In2TeS2 (Cc)

This crystal was modelled from In2S3 (Imm2) by replacing 33.3% of the S by Te in an ordered pattern.

We optimised the atoms and lattice with plane-wave PBEsol, keeping the symmetry. For comparison we relaxed it with r2SCAN+SOC.

Computing times, on virtual CPUs of a shared Intel Xeon (Granite Rapids) server
Method | k-points | One run
PBEsol | 4×4×4 | 2 min on 1 CPU
r2SCAN+SOC | 4×4×4 | 2.1 min on 16 CPUs
One run is the wall time to compute the 10-atom cell from scratch, at fixed geometry with those k-points, plus any analysis of its bands, orbitals and charges, which differs between methods.

The formation energy's elemental references include the S8 molecule. In PBEsol, the valence edge lies off the points of symmetry and was only roughly located, which at times puts the hole mass 10% or more off.

The crystal is monoclinic (Cc). Its primitive cell in POSCAR format:
In2TeS2
1.0
4.1216 0 -5.8024
4.1114 0 5.7952
2.0557 -6.0169 2.8976
Te S In
2 4 4
Direct
0.0908 0.266 0.2655
0.5908 0.0314 0.7345
0.6329 0.7173 0.3243
0.1329 0.5416 0.6757
0.134 0.8592 0.0007
0.634 0.3599 0.9993
0.5069 0.3481 0.3061
0.0103 0.8251 0.322
0.0069 0.1542 0.6939
0.5103 0.6471 0.678

Property | Method and value
Band gap (eV) | PBEsol gives 0.94, r2SCAN+SOC gives 1.44
Formation energy (eV/atom) | PBEsol gives −0.433, r2SCAN+SOC gives −0.622
Volume per atom (Å³) | PBEsol gives 28.73, r2SCAN+SOC gives 30.27
Bulk modulus (GPa) | PBEsol gives 24
Harmonic-mean electron mass (m_e) | PBEsol gives 0.129
Harmonic-mean hole mass (m_e) | PBEsol gives 0.83
Shear modulus (GPa) | PBEsol gives 13
Debye temperature from elasticity (K) | PBEsol gives 179

In PBEsol the gap is nearly direct in this ordered cell; the valence edge is mainly S p.

At 0 K, PBEsol finds no imaginary vibration at the zone centre. Its PBEsol energy of mixing from In2S3 and In2Te3 in the Imm2 structure is +11 meV/atom.